Relaxed structures: TmNi4Au

One point defect at a time was put into TmNi4Au: Au-on-Ni antisite; Au-on-Tm antisite. The perfect cell has 24 atoms. Its lattice was held, and the atoms relaxed.

A neutral Au-on-Tm antisite in TmNi4Au (F-43m), 24-atom cell, spin-polarized, relaxed in PBEsol:
{"group": "P-43m", "cell": {"a": 6.843}, "sites": [["Au", "1a", 0, 0, 0], ["Au", "4e", 0.2495, 0.2495, 0.2495], ["Ni", "4e", 0.3747, 0.3747, 0.6253], ["Ni", "12i", 0.1226, 0.1226, 0.6283], ["Tm", "3c", 0, 0.5, 0.5]]}
